Relaxed structures: Cu3VSe4

In Cu3VSe4, one Se atom in 16 was replaced by P, Cl or Te. All runs used one cell of 32 atoms, in which the atoms and the lattice relaxed.

P substituting for Se in Cu3VSe4 (P-43m), 1 in 16, relaxed in PBEsol (VASP):
{"group": "R3m", "cell": {"a": 15.557, "c": 9.569}, "sites": [["Cu", "9b", 0.0806, 0.1611, 0.6706], ["Cu", "9b", 0.1663, 0.0831, 0.3328], ["Cu", "18c", 0.0828, 0.4156, 0.6671], ["P", "3a", 0, 0, 0.7326], ["Se", "9b", 0.0828, 0.1655, 0.4182], ["Se", "9b", 0.1668, 0.3336, 0.0785], ["Se", "9b", 0.1698, 0.0849, 0.0847], ["Se", "18c", 0.0022, 0.2497, 0.752], ["V", "3a", 0, 0, 0.4991], ["V", "9b", 0.0006, 0.5003, 0.4999]]}

Cl substituting for Se in Cu3VSe4 (P-43m), 1 in 16, spin-polarized, relaxed in PBEsol (VASP):
{"group": "R3m", "cell": {"a": 15.599, "c": 9.612}, "sites": [["Cl", "3a", 0, 0, 0.7343], ["Cu", "9b", 0.0877, 0.1755, 0.6606], ["Cu", "9b", 0.1689, 0.0844, 0.3342], ["Cu", "18c", 0.0835, 0.4159, 0.6678], ["Se", "9b", 0.0015, 0.5007, 0.7467], ["Se", "9b", 0.0823, 0.1647, 0.4162], ["Se", "9b", 0.1706, 0.0853, 0.0876], ["Se", "18c", 0.0016, 0.2506, 0.7532], ["V", "3a", 0, 0, 0.4974], ["V", "9b", 0.0013, 0.5007, 0.5023]]}

Te substituting for Se in Cu3VSe4 (P-43m), 1 in 16, relaxed in PBEsol (VASP):
{"group": "R3m", "cell": {"a": 15.7, "c": 9.532}, "sites": [["Cu", "9b", 0.0852, 0.1704, 0.1641], ["Cu", "9b", 0.1666, 0.0833, 0.8333], ["Cu", "18c", 0.001, 0.2496, 0.5], ["Se", "9b", 0.0814, 0.1629, 0.9164], ["Se", "9b", 0.167, 0.334, 0.5792], ["Se", "9b", 0.169, 0.0845, 0.5838], ["Se", "18c", 0.0046, 0.2537, 0.2506], ["Te", "3a", 0, 0, 0.2687], ["V", "3a", 0, 0, 0.9994], ["V", "9b", 0.1674, 0.3348, 0.3327]]}
